TaW3S5Te3 (P3m1)

The starting structure is that of WS2 (P6_3/mmc), with 1/4 of the W replaced by Ta and 3/8 of the S replaced by Te in one ordered arrangement.

How was it computed?
The geometry is from r2SCAN+D3(BJ) (VASP, 450 eV cutoff) under symmetry constraints.

Computing times, on virtual CPUs of a shared Intel Xeon server
Method | k-points | One run
r2SCAN+D3(BJ) (VASP) | 12×12×1 | not given
r2SCAN+D3(BJ) (GPAW) | 12×12×1 | 10 min on 8 CPUs
r2SCAN (VASP) | 12×12×1 | not given
rMS-RPBEl (VASP) | 12×12×1 | not given
HSE06+D3(BJ) (VASP) | 12×12×1 | not given
One run is the wall time to compute the 12-atom cell from scratch, at fixed geometry with those k-points, plus any analysis of its bands, orbitals and charges, which differs between methods. HSE06+D3(BJ) (VASP) takes its exact exchange from every second k-point along each axis.

The formation energy's elemental references include the S8 molecule. The density of states is a broadened average over interpolated bands, and can be 20% or more from the value at the Fermi level itself. The k-mesh alone can make changes of about 3% in the density of states, so its trend here is hardly resolved.

Where are the atoms?
The crystal is trigonal (P3m1). Its primitive cell in POSCAR format:
TaW3S5Te3
1.0
-1.6695 2.8916 0
-1.6695 -2.8916 0
0 0 25.9406
S Te Ta W
5 3 1 3
Direct
0.6667 0.3333 0.3153
0.6667 0.3333 0.4344
0 0 0.1983
0.6667 0.3333 0.802
0 0 0.687
0 0 0.0683
0 0 0.5571
0.6667 0.3333 0.932
0 0 0.3747
0.6667 0.3333 0.1415
0.6667 0.3333 0.6308
0 0 0.8587

What does the calculation predict?
Method | Formation energy (eV/atom) | Volume per atom (Å³) | Density of states within 0.4 eV of E_F (states/eV per atom)
r2SCAN+D3(BJ) | −0.662 | 20.87 | 0.21

It has no band gap in r2SCAN+D3(BJ), and the states at the Fermi level are mainly Ta d and S p. It has none in HSE06+D3(BJ) either.